Cu2Lu2STe3 (C2)

Cu2Lu2STe3 was derived from Cu2In2STe3 (C2) by replacing In by Lu.

Structure relaxed by r2SCAN in our DFT code. Relaxed separately: the hybrid HSE06 (our DFT code), PBEsol (our DFT code) and the machine-learned potential MACE-MPA-0.

Computing times, on virtual CPUs of a shared AMD EPYC server
Method | k-points | One run
r2SCAN (our DFT code) | 7×7×7 | 3.7 min on 1 CPU
PBEsol (our DFT code) | 7×7×7 | 2.2 min on 1 CPU
HSE06 (our DFT code) | 7×7×7 | 94 s on 12 CPUs
MACE-MPA-0 | n/a | under 1 s on 1 CPU
One run is the wall time to compute the 8-atom cell from scratch, at fixed geometry with those k-points, plus any analysis of its bands, orbitals and charges, which differs between methods.

An atom moved by 0.9 Å as the cell relaxed, so its bonds may not be those that it was built with. The cell's proportions changed by 58% as it relaxed. Spin-orbit coupling is left out of the properties listed below, though the crystal holds Te. The formation energy's elemental references include the S8 molecule. The density of states is a broadened average over interpolated bands, and can be 20% or more from the value at the Fermi level itself.

Monoclinic, C2 (No. 5), with a = 13.988 Å, b = 4.524 Å, c = 6.581 Å, β = 106.7°
S 2b (0, 0.673, 1/2)
Cu 4c (0.1035, 0.939, 0.359)
Lu 4c (0.3760, 0.230, 0.137)
Te 2a (0, 0.215, 0), 4c (0.2280, 0.226, 0.709)

Property | r2SCAN | HSE06 | PBEsol | MACE-MPA-0
Band gap (eV) | 0.16 | 0.68 | 0.00 | n/a
Formation energy (eV/atom) | −1.043 | −1.102 | −0.875 | −0.924
Volume per atom (Å³) | 24.93 | 25.34 | 23.69 | 25.31
Bulk modulus (GPa) | n/a | n/a | n/a | 44
Density of states at E_F (states/eV per atom) | n/a | n/a | 0.04 | n/a
Highest phonon at Γ (cm⁻¹) | 362 | n/a | 366 | 324

Local-orbital optB88-vdW in the program CP2K has no result, as it failed a test of convergence. r2SCAN+D3(BJ)-ATM in our DFT code has no result, as its electronic state failed the program's own checks.

At 0 K, r2SCAN finds no imaginary vibration at the zone centre.